PbGeSiO6 (P2)

PbGeSiO6 was modelled from SnGeSiO6 (P2; itself made from SiO2 by substitution) by replacing Sn by Pb.

We optimised the atoms and lattice with plane-wave PBE in GPAW, keeping the symmetry. We then ran the hybrid HSE06 (VASP) and LAK (VASP) on the result. For comparison we relaxed it with the machine-learned potential SevenNet-l3i5.

Computing times, on virtual CPUs of a shared server
Method | k-points | One run
PBE (GPAW) | 5×4×5 | 5.5 min on 2 CPUs
LAK (VASP) | 5×4×5 | not given
HSE06 (VASP) | 3×2×3 | not given
SevenNet-l3i5 | n/a | under 1 s on 1 CPU
One run is the wall time to compute the 9-atom cell from scratch, at fixed geometry with those k-points, plus any analysis of its bands, orbitals and charges, which differs between methods.

A machine-learned potential finds that this structure, once disturbed, distorts and gains at least 35 meV per atom. Spin-orbit coupling is left out of the properties listed below, though the crystal holds Pb. In PBE, the valence edge lies off the points of symmetry and was only roughly located, which at times puts the hole mass 10% or more off.

Band gap (eV): PBE gives 1.53, HSE06 gives 3.04, LAK gives 1.88
Formation energy (eV/atom): PBE gives −1.537, SevenNet-l3i5 gives −1.577
Volume per atom (Å³): PBE gives 18.24, SevenNet-l3i5 gives 18.34
Harmonic-mean electron mass (m_e): PBE gives 0.650, LAK gives 0.623
Harmonic-mean hole mass (m_e): PBE gives 3.10, LAK gives 2.94

In PBE the gap is indirect; the valence edge is mainly O p; the conduction edge is mainly O p and Pb s.

At 0 K, SevenNet-l3i5 finds it unstable, with imaginary vibration at the zone centre (down to 109i cm⁻¹).

The crystal is monoclinic (P2). Its primitive cell in extended XYZ format, in Å:
9
Lattice="5.5852 0 0.1019 0 6.0772 0 -2.705 0 4.7883" pbc="T T T"
O 2.614 3.156 3.147
O -1.225 0.938 4.14
O 0.82 5.008 3.63
O 0.266 3.156 1.743
O 4.105 0.938 0.75
O 2.06 5.008 1.261
Si 1.44 4.077 2.445
Ge 2.793 6.049 0.051
Pb -1.352 2.056 2.394

Si has 4 O at 1.63 to 1.65 Å; Ge has 4 O at 1.76 to 1.77 Å; Pb has 4 O at 2.06 to 2.08 Å.